Relaxed structures: Fe4AsPCl2

Biaxial strain was applied to Fe4AsPCl2 in the (001) plane. Positive strain is tensile. The atoms and the rest of the lattice relaxed, so that the only stress is the imposed one.

Fe4AsPCl2 (P4mm), spin-polarized, relaxed in PBE+D3(BJ) (VASP):
{"group": "P4mm", "cell": {"a": 3.438, "c": 23.038}, "sites": [["As", "1b", 0.5, 0.5, 0.1746], ["As", "1b", 0.5, 0.5, 0.4317], ["Cl", "1a", 0, 0, 0.0655], ["Cl", "1a", 0, 0, 0.3222], ["Cl", "1a", 0, 0, 0.579], ["Cl", "1a", 0, 0, 0.8222], ["Fe", "2c", 0, 0.5, 0.2484], ["Fe", "2c", 0, 0.5, 0.5055], ["Fe", "2c", 0, 0.5, 0.7496], ["Fe", "2c", 0, 0.5, 0.9926], ["P", "1b", 0.5, 0.5, 0.6849], ["P", "1b", 0.5, 0.5, 0.9278]]}

Fe4AsPCl2 (P4mm), +1% biaxial strain in the (001) plane, spin-polarized, relaxed in PBE+D3(BJ) (VASP):
{"group": "P4mm", "cell": {"a": 3.472, "c": 22.864}, "sites": [["As", "1b", 0.5, 0.5, 0.1747], ["As", "1b", 0.5, 0.5, 0.4316], ["Cl", "1a", 0, 0, 0.0657], ["Cl", "1a", 0, 0, 0.322], ["Cl", "1a", 0, 0, 0.5786], ["Cl", "1a", 0, 0, 0.8221], ["Fe", "2c", 0, 0.5, 0.2483], ["Fe", "2c", 0, 0.5, 0.5052], ["Fe", "2c", 0, 0.5, 0.7495], ["Fe", "2c", 0, 0.5, 0.9928], ["P", "1b", 0.5, 0.5, 0.6853], ["P", "1b", 0.5, 0.5, 0.9285]]}

Fe4AsPCl2 (P4mm), +2% biaxial strain in the (001) plane, spin-polarized, relaxed in PBE+D3(BJ) (VASP):
{"group": "P4mm", "cell": {"a": 3.506, "c": 22.685}, "sites": [["As", "1b", 0.5, 0.5, 0.1749], ["As", "1b", 0.5, 0.5, 0.4315], ["Cl", "1a", 0, 0, 0.0659], ["Cl", "1a", 0, 0, 0.322], ["Cl", "1a", 0, 0, 0.5783], ["Cl", "1a", 0, 0, 0.822], ["Fe", "2c", 0, 0.5, 0.2483], ["Fe", "2c", 0, 0.5, 0.5049], ["Fe", "2c", 0, 0.5, 0.7493], ["Fe", "2c", 0, 0.5, 0.9929], ["P", "1b", 0.5, 0.5, 0.6854], ["P", "1b", 0.5, 0.5, 0.929]]}

Fe4AsPCl2 (P4mm), +3% biaxial strain in the (001) plane, spin-polarized, relaxed in PBE+D3(BJ) (VASP):
{"group": "P4mm", "cell": {"a": 3.541, "c": 22.516}, "sites": [["As", "1b", 0.5, 0.5, 0.175], ["As", "1b", 0.5, 0.5, 0.4316], ["Cl", "1a", 0, 0, 0.0659], ["Cl", "1a", 0, 0, 0.3218], ["Cl", "1a", 0, 0, 0.5781], ["Cl", "1a", 0, 0, 0.8218], ["Fe", "2c", 0, 0.5, 0.2482], ["Fe", "2c", 0, 0.5, 0.5048], ["Fe", "2c", 0, 0.5, 0.7492], ["Fe", "2c", 0, 0.5, 0.993], ["P", "1b", 0.5, 0.5, 0.6857], ["P", "1b", 0.5, 0.5, 0.9295]]}

Fe4AsPCl2 (P4mm), +3% biaxial strain in the (001) plane, other dimensions held, spin-polarized, relaxed in PBE+D3(BJ) (VASP):
{"group": "P4mm", "cell": {"a": 3.541, "c": 23.047}, "sites": [["As", "1b", 0.5, 0.5, 0.1763], ["As", "1b", 0.5, 0.5, 0.4331], ["Cl", "1a", 0, 0, 0.0646], ["Cl", "1a", 0, 0, 0.3205], ["Cl", "1a", 0, 0, 0.577], ["Cl", "1a", 0, 0, 0.8209], ["Fe", "2c", 0, 0.5, 0.2481], ["Fe", "2c", 0, 0.5, 0.5049], ["Fe", "2c", 0, 0.5, 0.7494], ["Fe", "2c", 0, 0.5, 0.9927], ["P", "1b", 0.5, 0.5, 0.6871], ["P", "1b", 0.5, 0.5, 0.9303]]}
